CsRbCaCd2Se4 (Cm)

CsRbCaCd2Se4 was built from Rb2CaCd2Se4 (C2/m) by replacing 50% of the Rb by Cs in an ordered pattern.

The geometry is from r2SCAN (our DFT code, 500 eV cutoff) under symmetry constraints. Single-point runs followed with the hybrid HSE06 (our DFT code). Values from PBEsol (our DFT code) and the machine-learned potential PET-OMAD-S+D3(BJ) follow a separate relaxation.

Computing times, on virtual CPUs of a shared AMD EPYC server
Method | k-points | One run
r2SCAN (our DFT code) | 6×3×6 | 2.2 min on 1 CPU
PBEsol (our DFT code) | 6×3×6 | 98 s on 1 CPU
rMS-RPBEl (VASP) | 6×3×6 | not given
rSCAN (GPAW) | 6×3×6 | not given
SCAN0 (VASP) | 3×2×3 | not given
HSE06 (our DFT code) | 3×2×3 | 96 s on 1 CPU
PET-OMAD-S+D3(BJ) | n/a | under 1 s on 1 CPU
One run is the wall time to compute the 9-atom cell from scratch, at fixed geometry with those k-points, plus any analysis of its bands, orbitals and charges, which differs between methods.

data_CsRbCaCd2Se4
_symmetry_space_group_name_H-M 'Cm'
_symmetry_Int_Tables_number 8
_cell_length_a 16.495
_cell_length_b 4.362
_cell_length_c 8.324
_cell_angle_alpha 90
_cell_angle_beta 108.21
_cell_angle_gamma 90
loop_
_atom_site_label
_atom_site_fract_x
_atom_site_fract_y
_atom_site_fract_z
Ca1 0.0014 0 0.9991
Se1 0.7954 0 0.823
Se2 0.2031 0 0.1786
Se3 0.5178 0 0.7666
Se4 0.4857 0 0.2301
Cs1 0.8732 0 0.4533
Rb1 0.1222 0 0.5464
Cd1 0.6697 0 0.9786
Cd2 0.3314 0 0.0242

Property | r2SCAN | HSE06 | PBEsol | PET-OMAD-S+D3(BJ)
Band gap (eV) | 1.95 | 2.39 | 1.42 | n/a
Formation energy (eV/atom) | −1.363 | n/a | −1.148 | −1.158
Volume per atom (Å³) | 31.61 | n/a | 30.25 | 28.30
Mean static permittivity | 10.8 | n/a | 11.6 | n/a
Bulk modulus (GPa) | n/a | n/a | 25 | 30
Harmonic-mean electron mass (m_e) | 0.247 | n/a | 0.204 | n/a
Harmonic-mean hole mass (m_e) | 0.74 | n/a | 0.57 | n/a

In r2SCAN the gap is direct; the valence edge is mainly Se p. SCAN0 typically makes a semiconductor's gap 0.7 eV too wide. The hybrid SCAN0 in the program VASP disagrees on the band gap, giving 3.26 eV.

At 0 K, r2SCAN finds no imaginary vibration at the zone centre.